Relaxed structures: HfZrCTe

One point defect at a time was put into HfZrCTe: C vacancy (next to 6 Zr); Hf-on-Zr antisite; Te-on-Hf antisite. The perfect cell has 32 atoms. Its lattice was held, and the atoms relaxed.

A neutral C vacancy (next to 6 Zr) in HfZrCTe (P-3m1), 32-atom cell, relaxed in r2SCAN:
{"group": "P-3m1", "cell": {"a": 7.082, "c": 13.184}, "sites": [["C", "1a", 0, 0, 0], ["C", "3e", 0, 0.5, 0], ["C", "3f", 0, 0.5, 0.5], ["Hf", "2d", "1/3", "2/3", 0.0856], ["Hf", "6i", 0.1653, 0.3306, 0.9128], ["Te", "2d", "1/3", "2/3", 0.7507], ["Te", "6i", 0.1666, 0.3332, 0.2469], ["Zr", "2d", "1/3", "2/3", 0.4097], ["Zr", "6i", 0.1726, 0.3452, 0.5912]]}

A neutral C vacancy (next to 6 Zr) in HfZrCTe (P-3m1), 32-atom cell, relaxed in PBEsol:
{"group": "P-3m1", "cell": {"a": 6.989, "c": 13.121}, "sites": [["C", "1a", 0, 0, 0], ["C", "3e", 0, 0.5, 0], ["C", "3f", 0, 0.5, 0.5], ["Hf", "2d", "1/3", "2/3", 0.0863], ["Hf", "6i", 0.1655, 0.331, 0.9123], ["Te", "2d", "1/3", "2/3", 0.7505], ["Te", "6i", 0.1665, 0.333, 0.2475], ["Zr", "2d", "1/3", "2/3", 0.4093], ["Zr", "6i", 0.1725, 0.345, 0.5916]]}

A neutral Hf-on-Zr antisite in HfZrCTe (P-3m1), 32-atom cell, relaxed in r2SCAN:
{"group": "P3m1", "cell": {"a": 7.082, "c": 13.184}, "sites": [["C", "1c", "2/3", "1/3", 0.0003], ["C", "1c", "2/3", "1/3", 0.4999], ["C", "3d", 0.1645, 0.3291, 0.4986], ["C", "3d", 0.1667, 0.3334, 0.0002], ["Hf", "1a", 0, 0, 0.0871], ["Hf", "1a", 0, 0, 0.4123], ["Hf", "1b", "1/3", "2/3", 0.9131], ["Hf", "3d", 0.0001, 0.5, 0.0873], ["Hf", "3d", 0.3333, 0.1667, 0.9131], ["Te", "1a", 0, 0, 0.7532], ["Te", "1b", "1/3", "2/3", 0.2468], ["Te", "3d", 0.0005, 0.5002, 0.753], ["Te", "3d", 0.3322, 0.1661, 0.2477], ["Zr", "1b", "1/3", "2/3", 0.5882], ["Zr", "3d", 0.334, 0.167, 0.5892], ["Zr", "3d", 0.5001, 0.0002, 0.4105]]}

A neutral Hf-on-Zr antisite in HfZrCTe (P-3m1), 32-atom cell, relaxed in PBEsol:
{"group": "P3m1", "cell": {"a": 6.989, "c": 13.121}, "sites": [["C", "1c", "2/3", "1/3", 0.0002], ["C", "1c", "2/3", "1/3", 0.4999], ["C", "3d", 0.165, 0.3301, 0.4988], ["C", "3d", 0.1667, 0.3334, 0.0002], ["Hf", "1a", 0, 0, 0.0877], ["Hf", "1a", 0, 0, 0.4117], ["Hf", "1b", "1/3", "2/3", 0.9125], ["Hf", "3d", 0.0001, 0.5, 0.0879], ["Hf", "3d", 0.3333, 0.1667, 0.9124], ["Te", "1a", 0, 0, 0.7526], ["Te", "1b", "1/3", "2/3", 0.2474], ["Te", "3d", 0.0004, 0.5002, 0.7525], ["Te", "3d", 0.3323, 0.1662, 0.248], ["Zr", "1b", "1/3", "2/3", 0.5888], ["Zr", "3d", 0.3338, 0.1669, 0.5898], ["Zr", "3d", 0.5001, 0.0003, 0.41]]}

A neutral Te-on-Hf antisite in HfZrCTe (P-3m1), 32-atom cell, relaxed in r2SCAN:
{"group": "P3m1", "cell": {"a": 7.082, "c": 13.184}, "sites": [["C", "1c", "2/3", "1/3", 0.0021], ["C", "1c", "2/3", "1/3", 0.5023], ["C", "3d", 0.167, 0.334, 0.5017], ["C", "3d", 0.1845, 0.369, 0.9977], ["Hf", "1b", "1/3", "2/3", 0.9057], ["Hf", "3d", 0.0019, 0.501, 0.0874], ["Hf", "3d", 0.3385, 0.1692, 0.9126], ["Te", "1a", 0, 0, 0.0594], ["Te", "1a", 0, 0, 0.7554], ["Te", "1b", "1/3", "2/3", 0.248], ["Te", "3d", 0.3338, 0.1669, 0.2539], ["Te", "3d", 0.5016, 0.0033, 0.7522], ["Zr", "1a", 0, 0, 0.4104], ["Zr", "1b", "1/3", "2/3", 0.5906], ["Zr", "3d", 0.3323, 0.1661, 0.5905], ["Zr", "3d", 0.5016, 0.0033, 0.4128]]}

A neutral Te-on-Hf antisite in HfZrCTe (P-3m1), 32-atom cell, relaxed in PBEsol:
{"group": "P3m1", "cell": {"a": 6.989, "c": 13.121}, "sites": [["C", "1a", 0, 0, 0.0019], ["C", "1a", 0, 0, 0.5019], ["C", "3d", 0.5002, 0.0003, 0.5015], ["C", "3d", 0.5131, 0.0263, 0.9981], ["Hf", "1c", "2/3", "1/3", 0.9066], ["Hf", "3d", 0.1637, 0.3275, 0.9115], ["Hf", "3d", 0.3343, 0.1672, 0.0883], ["Te", "1b", "1/3", "2/3", 0.0638], ["Te", "1b", "1/3", "2/3", 0.7545], ["Te", "1c", "2/3", "1/3", 0.2491], ["Te", "3d", 0.1669, 0.3339, 0.2527], ["Te", "3d", 0.3311, 0.1656, 0.7518], ["Zr", "1b", "1/3", "2/3", 0.4101], ["Zr", "1c", "2/3", "1/3", 0.5909], ["Zr", "3d", 0.1672, 0.3343, 0.5908], ["Zr", "3d", 0.3309, 0.1655, 0.4123]]}
